Tetragonal CaLaIn2 from first principles

CaLaIn2 was derived from CaIn (I4/mmm) by replacing 50% of the Ca by La in an ordered pattern.

Structure relaxed by PBEsol in the program VASP. Relaxed separately: the machine-learned potential PET-OMat-S.

Computing times, on virtual CPUs of a shared server
Method | k-points | One run
PBEsol (VASP) | 7×7×7 | 4.9 min on 2 CPUs
PET-OMat-S | n/a | under 1 s on 1 CPU
One run is the wall time to compute the 8-atom cell from scratch, at fixed geometry with those k-points, plus any analysis of its bands, orbitals and charges, which differs between methods.

The density of states is a broadened average over interpolated bands, and can be 20% or more from the value at the Fermi level itself.

{"space_group": "I4/mmm (No. 139)", "abc_angstrom": [7.194, 7.194, 8.79], "angles": [90, 90, 90], "sites": [["La", "4d", 0, 0.5, 0.25], ["Ca", "4e", 0, 0, 0.2969], ["In", "8h", 0.2132, 0.2132, 0]]}

Property | Method and value
Formation energy (eV/atom) | PBEsol gives −0.536, PET-OMat-S gives −0.524
Volume per atom (Å³) | PBEsol gives 28.44, PET-OMat-S gives 30.00
Bulk modulus (GPa) | PET-OMat-S gives 41
Density of states within 0.4 eV of E_F (states/eV per atom) | PBEsol gives 0.66

It has no band gap in PBEsol, and the states at the Fermi level are mainly La d and In p.

At 0 K, PET-OMat-S finds no imaginary vibration in a supercell of 64 atoms. Its PBEsol energy of mixing from CaIn and LaIn in the I4/mmm structure is −8 meV/atom.